Relaxed structures: TiMoSi2

Biaxial strain was applied to TiMoSi2 in the (100) plane. Positive strain is tensile. Indices refer to the conventional cell of the ordered crystal (Pmc21). The atoms and the rest of the lattice relaxed, so that the only stress is the imposed one.

TiMoSi2 (Pmc21), +0.75% biaxial strain in the (100) plane, relaxed in PBE (GPAW):
{"group": "Pmc2_1", "cell": {"a": 3.87, "b": 4.915, "c": 6.151}, "sites": [["Mo", "2a", 0, 0.1162, 0.6757], ["Si", "2a", 0, 0.392, 0.045], ["Si", "2b", 0.5, 0.105, 0.9546], ["Ti", "2b", 0.5, 0.3863, 0.3247]]}

TiMoSi2 (Pmc21), +1.5% biaxial strain in the (100) plane, relaxed in PBE (GPAW):
{"group": "Pmc2_1", "cell": {"a": 3.831, "b": 4.952, "c": 6.197}, "sites": [["Mo", "2a", 0, 0.1179, 0.6755], ["Si", "2a", 0, 0.3923, 0.0453], ["Si", "2b", 0.5, 0.1058, 0.9546], ["Ti", "2b", 0.5, 0.3851, 0.3247]]}

TiMoSi2 (Pmc21), +2.25% biaxial strain in the (100) plane, relaxed in PBE (GPAW):
{"group": "Pmc2_1", "cell": {"a": 3.784, "b": 4.989, "c": 6.243}, "sites": [["Mo", "2a", 0, 0.1203, 0.6751], ["Si", "2a", 0, 0.3929, 0.0454], ["Si", "2b", 0.5, 0.1066, 0.9548], ["Ti", "2b", 0.5, 0.3837, 0.3247]]}

TiMoSi2 (Pmc21), +2.25% biaxial strain in the (100) plane, other dimensions held, relaxed in PBE (GPAW):
{"group": "Pmc2_1", "cell": {"a": 3.905, "b": 4.989, "c": 6.243}, "sites": [["Mo", "2a", 0, 0.117, 0.6762], ["Si", "2a", 0, 0.3911, 0.0451], ["Si", "2b", 0.5, 0.1048, 0.9544], ["Ti", "2b", 0.5, 0.3863, 0.3244]]}
